Zr3IrAu2Zn3 (P-62m)

This crystal was derived from Zr3IrNi2Zn3 (P-62m) by replacing Ni by Au.

The DFT code relaxed the cell in r2SCAN, with the DFT code's soft PAW datasets, plane waves to 500 eV, Gaussian smearing of 0.1 eV. A copy was also relaxed with the hybrid HSE06 and PBEsol.

Computing times, on virtual CPUs of a shared AMD EPYC server
Method | k-points | One run
r2SCAN | 6×6×11 | 1.9 min on 1 CPU
PBEsol | 6×6×11 | 65 s on 1 CPU
r2SCAN+rVV10 | 6×6×11 | 56 s on 1 CPU
HSE06 | 6×6×10 | 1.8 min on 8 CPUs
One run is the wall time to compute the 9-atom cell from scratch, at fixed geometry with those k-points, plus any analysis of its bands, orbitals and charges, which differs between methods.

The resistivity is only the part that phonons cause in a perfect, ordered crystal, by the Boltzmann equation with harmonic phonons and no thermal expansion. In tests, half of 74 compounds measured 1.1 to 2 times r2SCAN's value, or 1.2 to 2.1 times PBEsol's, in part from their defects. A quarter measured more, carbides often several times as much, and a few about a third less than was computed. Spin-orbit coupling is left out, and can matter with Au or Ir: in tests with Ta, W, Re, Ir and Pt, leaving it out put the resistivity 4 to 36% low. The mean over directions is the inverse of the mean conductivity, and is near a polycrystal's value. HSE06 tends to make a metal's bands too wide and its moments too large, so a GGA is often nearer to measurement.

data_Zr3IrAu2Zn3
_symmetry_space_group_name_H-M 'P-62m'
_symmetry_Int_Tables_number 189
_cell_length_a 7.506
_cell_length_b 7.506
_cell_length_c 3.236
_cell_angle_alpha 90
_cell_angle_beta 90
_cell_angle_gamma 120
loop_
_atom_site_label
_atom_site_fract_x
_atom_site_fract_y
_atom_site_fract_z
Au1 0.3333 0.6667 0.5
Zn1 0 0.7164 0.5
Zr1 0 0.3676 0
Ir1 0 0 0

At 0 K, r2SCAN finds no imaginary vibration in a supercell of 144 atoms.

Property | Method and value
Formation energy (eV/atom) | r2SCAN gives −0.552, HSE06 gives −0.540, PBEsol gives −0.523
Volume per atom (Å³) | r2SCAN gives 17.55, HSE06 gives 17.65, PBEsol gives 17.08
Resistivity from phonons at 300 K (mean over directions), in μΩ cm | r2SCAN gives 52.2, PBEsol gives 60.4
Bulk modulus (GPa) | PBEsol gives 147

It has no band gap in r2SCAN. It has none in HSE06 either.